Relaxed structures: CdInAlO4

One point defect at a time was put into CdInAlO4: O vacancy (site 2 of 4); O vacancy (site 3 of 4); Cd vacancy. The perfect cell has 28 atoms. Its lattice was held, and the atoms relaxed.

A neutral O vacancy (site 3 of 4) in CdInAlO4 (R3m), 28-atom cell, relaxed in PBE (VASP):
{"group": "R3m", "cell": {"a": 6.723, "c": 27.269}, "sites": [["Al", "3a", 0, 0, 0.2139], ["Al", "9b", 0.0335, 0.5167, 0.2171], ["Cd", "3a", 0, 0, 0.7717], ["Cd", "9b", 0.1757, 0.3514, 0.1136], ["In", "3a", 0, 0, 0.9959], ["In", "9b", 0.0051, 0.5026, 0.9892], ["O", "3a", 0, 0, 0.1472], ["O", "3a", 0, 0, 0.2823], ["O", "3a", 0, 0, 0.6908], ["O", "9b", 0.1688, 0.3377, 0.0303], ["O", "9b", 0.1698, 0.3396, 0.2182], ["O", "9b", 0.1791, 0.3582, 0.6152], ["O", "9b", 0.1849, 0.3697, 0.4876]]}

A neutral Cd vacancy in CdInAlO4 (R3m), 28-atom cell, spin-polarized, relaxed in PBE (VASP):
{"group": "R3m", "cell": {"a": 6.723, "c": 27.269}, "sites": [["Al", "3a", 0, 0, 0.2166], ["Al", "9b", 0.0029, 0.5015, 0.216], ["Cd", "9b", 0.0003, 0.5001, 0.7784], ["In", "3a", 0, 0, 0.9929], ["In", "9b", 0.1683, 0.3365, 0.3245], ["O", "3a", 0, 0, 0.1486], ["O", "3a", 0, 0, 0.2861], ["O", "3a", 0, 0, 0.6932], ["O", "3a", 0, 0, 0.8807], ["O", "9b", 0.0016, 0.5008, 0.1485], ["O", "9b", 0.1668, 0.3336, 0.218], ["O", "9b", 0.167, 0.334, 0.0316], ["O", "9b", 0.1724, 0.3448, 0.6176]]}
